Relaxed structures: Mg3HfTi2N6

Films of Mg3HfTi2N6 with (010) faces were cut to different thicknesses. Each has the bulk's composition, and bare surfaces. Indices refer to the conventional cell of the ordered crystal (C2/m). On the hexagonal axes of the simpler crystal in which Ti and Hf aren't told apart, (010) is of the type {11-20}. The in-plane lattice was held at the bulk's, and all atoms relaxed.

The (010) surface of Mg3HfTi2N6 (C2/m), 4.6 Å film, relaxed in HSE06:
12
Lattice="5.3183 -0.0023 0 -1.7594 5.0083 0 0 0 16.1475" pbc="T T F"
N 3.316 1.368 6.516
N 0.243 3.638 6.516
Mg 0 0 6.579
Ti 1.779 2.503 6.699
Hf 2.659 -0.001 8.074
N 0.92 1.305 8.074
Mg -0.88 2.504 8.074
N 2.639 3.701 8.074
Ti 1.779 2.503 9.449
Mg 0 0 9.569
N 3.316 1.368 9.632
N 0.243 3.638 9.632

The (010) surface of Mg3HfTi2N6 (C2/m), 4.6 Å film, relaxed in PBEsol:
12
Lattice="5.3177 0.0004 0 -1.7566 4.9986 0 0 0 16.1475" pbc="T T F"
N 3.336 1.354 6.518
N 0.226 3.645 6.518
Mg 0 0 6.564
Ti 1.781 2.5 6.696
Hf 2.659 0 8.074
N 0.931 1.316 8.074
Mg -0.878 2.499 8.074
N 2.63 3.683 8.074
Ti 1.781 2.5 9.451
Mg 0 0 9.583
N 3.336 1.354 9.63
N 0.226 3.645 9.63

The (010) surface of Mg3HfTi2N6 (C2/m), 4.6 Å film, relaxed in r2SCAN:
12
Lattice="5.3345 0.0013 0 -1.7614 5.0134 0 0 0 16.1475" pbc="T T F"
N 3.345 1.362 6.521
N 0.228 3.653 6.521
Mg 0 0 6.574
Ti 1.787 2.507 6.693
Hf 2.667 0.001 8.074
N 0.927 1.309 8.074
Mg -0.881 2.507 8.074
N 2.646 3.705 8.074
Ti 1.787 2.507 9.455
Mg 0 0 9.574
N 3.345 1.362 9.627
N 0.228 3.653 9.627

The (010) surface of Mg3HfTi2N6 (C2/m), 9.2 Å film, relaxed in HSE06:
24
Lattice="5.3183 -0.0023 0 -1.7594 5.0083 0 0 0 20.7388" pbc="T T F"
N 3.338 1.378 6.525
N 0.221 3.628 6.525
Mg 0 0 6.586
Ti 1.779 2.503 6.794
Hf 2.659 -0.001 7.885
N 0.917 1.289 8.024
Mg -0.88 2.504 7.977
N 2.641 3.717 8.024
Mg 0 0 9.612
N 3.437 1.226 9.683
N 0.122 3.78 9.683
Ti 1.779 2.503 9.775
Ti 2.659 -0.001 10.964
N 1.001 1.276 11.056
Mg -0.88 2.504 11.127
N 2.558 3.73 11.056
N 3.521 1.213 12.715
N 0.038 3.793 12.715
Mg 0 0 12.762
Hf 1.779 2.503 12.854
Ti 2.659 -0.001 13.945
N 1.101 1.124 14.214
Mg -0.88 2.504 14.153
N 2.458 3.882 14.214

The (010) surface of Mg3HfTi2N6 (C2/m), 9.2 Å film, relaxed in PBEsol:
24
Lattice="5.3177 0.0004 0 -1.7566 4.9986 0 0 0 20.7388" pbc="T T F"
N 3.348 1.373 6.534
N 0.213 3.626 6.534
Mg 0 0 6.587
Ti 1.781 2.5 6.798
Hf 2.659 0 7.903
N 0.921 1.29 8.042
Mg -0.878 2.499 8.003
N 2.64 3.709 8.042
Mg 0 0 9.614
N 3.445 1.227 9.675
N 0.116 3.772 9.675
Ti 1.781 2.5 9.764
Ti 2.659 0 10.975
N 0.994 1.273 11.064
Mg -0.878 2.499 11.125
N 2.567 3.726 11.064
Mg 0 0 12.736
N 3.518 1.21 12.697
N 0.043 3.789 12.697
Hf 1.781 2.5 12.836
Ti 2.659 0 13.941
N 1.091 1.127 14.205
Mg -0.878 2.499 14.152
N 2.47 3.872 14.205

The (010) surface of Mg3HfTi2N6 (C2/m), 9.2 Å film, relaxed in r2SCAN:
24
Lattice="5.3345 0.0013 0 -1.7614 5.0134 0 0 0 20.7388" pbc="T T F"
N 3.363 1.374 6.525
N 0.21 3.641 6.525
Mg 0 0 6.58
Ti 1.787 2.507 6.784
Hf 2.667 0.001 7.882
N 0.921 1.289 8.02
Mg -0.881 2.507 7.977
N 2.652 3.726 8.02
Mg 0 0 9.612
N 3.457 1.231 9.677
N 0.116 3.784 9.677
Ti 1.787 2.507 9.771
Ti 2.667 0.001 10.968
N 0.996 1.277 11.062
Mg -0.881 2.507 11.127
N 2.577 3.738 11.062
N 3.533 1.219 12.719
N 0.04 3.795 12.719
Mg 0 0 12.762
Hf 1.787 2.507 12.857
Ti 2.667 0.001 13.955
N 1.091 1.134 14.213
Mg -0.881 2.507 14.159
N 2.482 3.881 14.213

The (010) surface of Mg3HfTi2N6 (C2/m), 13.8 Å film, relaxed in HSE06:
36
Lattice="5.3183 -0.0023 0 -1.7594 5.0083 0 0 0 25.3302" pbc="T T F"
N 3.334 1.377 6.518
N 0.225 3.629 6.518
Mg 0 0 6.583
Ti 1.779 2.503 6.771
Hf 2.659 -0.001 7.91
N 0.923 1.299 8.032
Mg -0.88 2.504 7.985
N 2.636 3.707 8.032
Mg 0 0 9.603
N 3.43 1.237 9.66
Ti 1.779 2.503 9.696
N 0.129 3.769 9.66
Ti 2.659 -0.001 11.067
N 0.99 1.279 11.064
Mg -0.88 2.504 11.112
N 2.569 3.727 11.064
Mg 0 0 12.665
N 3.49 1.176 12.665
Hf 1.779 2.503 12.665
N 0.069 3.83 12.665
Mg -0.88 2.504 14.218
Ti 2.659 -0.001 14.263
N 0.99 1.279 14.267
N 2.569 3.727 14.267
Ti 1.779 2.503 15.634
Mg 0 0 15.727
N 3.43 1.237 15.67
N 0.129 3.769 15.67
N 0.923 1.299 17.298
Mg -0.88 2.504 17.345
N 2.636 3.707 17.298
Hf 2.659 -0.001 17.42
Ti 1.779 2.503 18.559
Mg 0 0 18.748
N 3.334 1.377 18.812
N 0.225 3.629 18.812

The (010) surface of Mg3HfTi2N6 (C2/m), 13.8 Å film, relaxed in PBEsol:
36
Lattice="5.3177 0.0004 0 -1.7566 4.9986 0 0 0 25.3302" pbc="T T F"
N 3.344 1.371 6.528
N 0.217 3.628 6.528
Mg 0 0 6.582
Ti 1.781 2.5 6.777
Hf 2.659 0 7.929
N 0.927 1.3 8.049
Mg -0.878 2.499 8.008
N 2.634 3.699 8.049
Mg 0 0 9.609
N 3.439 1.234 9.657
Ti 1.781 2.5 9.694
N 0.122 3.765 9.657
Ti 2.659 0 11.076
N 0.984 1.275 11.073
Mg -0.878 2.499 11.117
N 2.577 3.724 11.073
Mg 0 0 12.665
N 3.489 1.18 12.665
Hf 1.781 2.5 12.665
N 0.072 3.819 12.665
Mg -0.878 2.499 14.213
Ti 2.659 0 14.254
N 0.984 1.275 14.257
N 2.577 3.724 14.257
Ti 1.781 2.5 15.637
Mg 0 0 15.721
N 3.439 1.234 15.673
N 0.122 3.765 15.673
N 0.927 1.3 17.281
Mg -0.878 2.499 17.322
N 2.634 3.699 17.281
Hf 2.659 0 17.402
Ti 1.781 2.5 18.553
Mg 0 0 18.748
N 3.344 1.371 18.802
N 0.217 3.628 18.802

The (010) surface of Mg3HfTi2N6 (C2/m), 13.8 Å film, relaxed in r2SCAN:
36
Lattice="5.3345 0.0013 0 -1.7614 5.0134 0 0 0 25.3302" pbc="T T F"
N 3.359 1.373 6.513
N 0.214 3.641 6.513
Mg 0 0 6.57
Ti 1.787 2.507 6.755
Hf 2.667 0.001 7.902
N 0.926 1.299 8.022
Mg -0.881 2.507 7.978
N 2.647 3.716 8.022
Mg 0 0 9.599
N 3.45 1.24 9.649
N 0.123 3.774 9.649
Ti 1.787 2.507 9.688
Ti 2.667 0.001 11.065
N 0.986 1.28 11.066
Mg -0.881 2.507 11.109
N 2.587 3.734 11.066
Mg 0 0 12.665
N 3.504 1.188 12.665
Hf 1.787 2.507 12.665
N 0.069 3.827 12.665
Mg -0.881 2.507 14.221
Ti 2.667 0.001 14.265
N 0.986 1.28 14.264
N 2.587 3.734 14.264
Ti 1.787 2.507 15.642
Mg 0 0 15.732
N 3.45 1.24 15.681
N 0.123 3.774 15.681
N 0.926 1.299 17.308
N 2.647 3.716 17.308
Hf 2.667 0.001 17.429
Mg -0.881 2.507 17.352
Ti 1.787 2.507 18.575
Mg 0 0 18.76
N 3.359 1.373 18.817
N 0.214 3.641 18.817
